Relaxed structures: AgC2S2O6F6

In AgC2S2O6F6, a fraction x of the S atoms was replaced by Se. Every composition used one cell of 17 atoms with 2 of these sites, and the atoms and the lattice relaxed.

AgC2SeSO6F6 (P1), relaxed in rVV10 (doubtful: two programs disagree under rVV10):
17
Lattice="4.9999 0.0153 -0.1853 2.4911 4.5044 -0.0179 1.8295 -0.5344 10.8225" pbc="T T T"
Ag 2.536 4.472 0.071
O 6.538 3.099 1.306
O 4.425 4.398 1.266
O 4.368 1.911 1.524
S 5.106 3.154 1.716
C 5.217 3.395 3.578
F 3.439 0.006 3.872
F 5.824 2.329 4.147
F 3.974 3.525 4.091
F 5.178 0.327 6.311
F 3.459 1.703 6.402
F 5.649 4.05 6.703
C 3.996 0.576 6.89
Se 4.316 0.843 8.95
O 5.16 2.244 9.149
O 7.612 3.933 9.371
O 2.747 0.925 9.571

AgC2SeSO6F6 (P1), relaxed in HSE06+D3(BJ):
17
Lattice="4.9658 -0.0009 -0.227 2.4599 4.5751 -0.0199 1.7301 -0.5057 10.8295" pbc="T T T"
Ag 2.489 4.552 0.062
O 6.443 3.221 1.218
O 4.334 4.434 1.226
O 4.352 1.995 1.438
S 5.044 3.228 1.641
C 5.176 3.436 3.47
F 3.394 -0.041 3.774
F 5.797 2.393 3.993
F 3.964 3.525 3.99
F 5.095 0.473 6.432
F 3.31 1.679 6.511
F 5.64 4.119 6.759
C 3.912 0.612 6.985
Se 4.173 0.862 8.981
O 4.952 2.245 9.191
O 7.451 4.086 9.391
O 2.641 0.879 9.558

AgC2Se2O6F6 (P-1), relaxed in rVV10:
{"group": "P-1", "cell": {"a": 5.102, "b": 5.202, "c": 11.349, "alpha": 86.91, "beta": 79.15, "gamma": 61.22}, "sites": [["Ag", "1a", 0, 0, 0], ["C", "2i", 0.4684, 0.8031, 0.3507], ["F", "2i", 0.1999, 0.8126, 0.3945], ["F", "2i", 0.3094, 0.4163, 0.6011], ["F", "2i", 0.4538, 0.0603, 0.3741], ["O", "2i", 0.0898, 0.2969, 0.8746], ["O", "2i", 0.2833, 0.0266, 0.119], ["O", "2i", 0.4338, 0.5889, 0.8571], ["Se", "2i", 0.4349, 0.2777, 0.8353]]}

AgC2Se2O6F6 (P-1), relaxed in HSE06+D3(BJ):
{"group": "P-1", "cell": {"a": 5.061, "b": 5.246, "c": 11.331, "alpha": 86.84, "beta": 78.83, "gamma": 62.16}, "sites": [["Ag", "1a", 0, 0, 0], ["C", "2i", 0.4673, 0.8018, 0.3418], ["F", "2i", 0.2008, 0.8136, 0.385], ["F", "2i", 0.3198, 0.4112, 0.6107], ["F", "2i", 0.4607, 0.0474, 0.3653], ["O", "2i", 0.1066, 0.2801, 0.8774], ["O", "2i", 0.2859, 0.0102, 0.1169], ["O", "2i", 0.4314, 0.5767, 0.8596], ["Se", "2i", 0.4383, 0.2743, 0.8384]]}
